Relaxed structures: C9H11NO3

In C9H11NO3, every O atom was replaced by S, Se or Te. Each began in the structure of C9H11NO3, and the atoms and the lattice relaxed within its symmetry.

C9H11NO3 (P1), relaxed in HSE06+D3 (VASP) (doubtful: two programs disagree under rVV10):
24
Lattice="-0.4939 0.0601 4.7118 6.5166 -0.0553 0.013 -0.3302 7.0479 -2.1438" pbc="T T T"
H 1.699 6.837 -1.966
O 5.692 6.795 -1.602
H 4.264 5.899 -1.117
C 3.083 4.364 -0.749
O 3.417 5.672 -0.664
C 1.654 2.555 -0.051
C 2.001 3.896 -0.023
H -0.199 6.987 0.145
H 0.829 2.198 0.55
H 1.458 4.594 0.601
H 4.642 2.594 1.032
H 5.875 3.855 1.208
H 1.936 6.751 1.156
N -0.109 7.026 1.158
H 4.432 6.549 1.251
C 5.193 3.205 1.75
C 5.3 6.79 1.872
H 5.763 2.564 2.429
H 3.509 1.493 2.514
O 4.338 4.068 2.473
C 2.957 2.183 3.139
C 3.313 3.523 3.168
C 1.525 0.255 3.878
C 1.883 1.716 3.891

C9H11NO3 (P1), relaxed in r2SCAN+rVV10 (VASP):
24
Lattice="-0.482 0.1154 4.6789 6.4124 0.0413 0.0166 -0.2235 6.8548 -2.0332" pbc="T T T"
H 1.751 6.604 -1.821
O 5.672 6.724 -1.494
H 4.293 5.86 -1.008
C 3.089 4.321 -0.655
O 3.453 5.623 -0.528
C 1.661 2.499 0.028
C 2.014 3.842 0.084
H -0.073 6.82 0.212
H 0.846 2.122 0.637
H 1.494 4.527 0.745
H 4.6 2.629 1.027
H 5.819 3.92 1.149
N 0.003 6.862 1.231
H 4.421 6.518 1.318
H 2.054 6.563 1.281
C 5.168 3.259 1.719
C 5.292 6.754 1.94
H 5.763 2.637 2.398
H 3.484 1.528 2.475
O 4.313 4.124 2.467
C 2.951 2.208 3.13
C 3.305 3.552 3.182
C 1.527 0.268 3.878
C 1.89 1.729 3.903

C9H11NS3 (P1), relaxed in rVV10 (our DFT code):
24
Lattice="-0.8709 -0.7563 4.9362 6.8286 -0.1918 -0.4504 -0.3113 8.6164 -3.4495" pbc="T T T"
S 5.966 8.416 -3.797
S 2.785 6.778 -2.224
C 2.769 5.05 -1.806
H 0.444 8.106 -1.257
H 5.237 7.233 -1.217
C 2.585 2.328 -1.134
C 1.716 4.586 -1.005
C 1.635 3.24 -0.653
H 0.944 5.284 -0.678
C 5.827 7.582 -0.362
H 0.817 2.881 -0.029
H 2.099 0.679 0.18
H 4.624 1.984 0.64
H 6.096 2.976 0.81
C 5.213 2.593 1.331
H 2.694 5.936 1.598
S 4.301 4.073 1.842
H 5.551 2.001 2.189
H 3.536 1.32 2.697
C 2.916 3.4 2.713
C 2.783 2.036 3.027
N 0.558 -0.516 3.202
H 2.523 -0.426 3.93
C 1.565 0.093 4.086

C9H11NS3 (P1), relaxed in r2SCAN+D3(BJ) (our DFT code):
24
Lattice="-0.9223 -0.8131 4.9065 6.9708 -0.099 -0.4772 -0.193 8.5549 -3.5131" pbc="T T T"
S 3.034 6.786 -2.317
C 2.939 5.084 -1.871
H 5.562 7.29 -1.425
H 0.591 8.146 -1.367
C 2.66 2.403 -1.148
C 1.852 4.669 -1.106
H 1.094 5.389 -0.824
C 1.723 3.342 -0.726
C 6.123 7.609 -0.548
H 0.879 3.027 -0.125
H 2.076 0.795 0.162
H 4.651 1.825 0.704
H 6.149 2.761 0.796
S 5.378 7.569 0.931
C 5.272 2.439 1.352
H 2.82 5.814 1.451
S 4.421 3.947 1.817
H 5.606 1.873 2.219
H 3.575 1.262 2.728
C 3.015 3.345 2.67
C 2.837 2.002 3.012
N 0.573 -0.458 3.143
H 2.489 -0.409 3.958
C 1.543 0.129 4.061

C9H11NS3 (P1), relaxed in r2SCAN+rVV10 (VASP):
24
Lattice="-0.9323 -0.8389 4.8691 6.9218 -0.0675 -0.4913 -0.1473 8.5181 -3.5286" pbc="T T T"
S 3.027 6.784 -2.362
C 2.936 5.092 -1.89
H 5.553 7.277 -1.526
H 0.628 8.125 -1.427
C 2.658 2.416 -1.14
C 1.849 4.685 -1.116
H 1.089 5.409 -0.841
C 1.722 3.36 -0.721
C 6.108 7.58 -0.636
H 0.877 3.051 -0.114
H 2.049 0.811 0.169
H 4.639 1.785 0.674
H 6.143 2.72 0.768
S 5.357 7.492 0.835
C 5.258 2.406 1.322
H 2.786 5.768 1.36
S 4.408 3.917 1.767
H 5.585 1.844 2.199
C 3.005 3.323 2.623
H 3.563 1.235 2.697
C 2.826 1.982 2.976
N 0.561 -0.463 3.099
H 2.471 -0.427 3.944
C 1.522 0.117 4.034
